Crystal record: TaMnIrAl (F-43m)

The starting structure is that of TaOs2Al (Fm-3m), with Os replaced by equal parts of Mn and Ir in one ordered arrangement.

We optimised the atoms and lattice with plane-wave LDA in VASP, keeping the symmetry. For comparison we relaxed it with the machine-learned potential SevenNet-l3i5.

Computing times, on virtual CPUs of a shared server
Method | k-points | One run
LDA (VASP) | 11×11×11 | 27 s on 1 CPU
SevenNet-l3i5 | n/a | under 1 s on 1 CPU
One run is the wall time to compute the 4-atom cell from scratch, at fixed geometry with those k-points, plus any analysis of its bands, orbitals and charges, which differs between methods.

The density of states is a broadened average over interpolated bands, and can be 20% or more from the value at the Fermi level itself. The orbitals' densities at the program's own Fermi level add up to more than the LDA density of states. Two such values in three are over 10% too low, and some by half. The properties listed below are for a state with no moment on Mn. The formation energy's elemental references include antiferromagnetic fcc Mn.

The crystal is cubic (F-43m). Its primitive cell in extended XYZ format, in Å:
4
Lattice="0 3.0111 3.0111 3.0111 0 3.0111 3.0111 3.0111 0" pbc="T T T"
Al 3.011 3.011 3.011
Mn 1.506 1.506 1.506
Ta 0 0 0
Ir 4.517 4.517 4.517

At 0 K, LDA finds no imaginary vibration at the zone centre, though SevenNet-l3i5 finds it unstable, with imaginary vibration in a supercell of 32 atoms (down to 53i cm⁻¹).

Property | LDA | SevenNet-l3i5
Formation energy (eV/atom) | −0.603 | −0.645
Volume per atom (Å³) | 13.65 | 14.45
Bulk modulus (GPa) | 269 | 185
Density of states at E_F (states/eV per atom) | 0.04 | n/a
Shear modulus (GPa) | 130 | 21
Debye temperature from elasticity (K) | 426 | 175
Highest phonon at Γ (cm⁻¹) | 319 | 248

It has no band gap in LDA, and the states at the Fermi level are mainly Mn d and Ta d.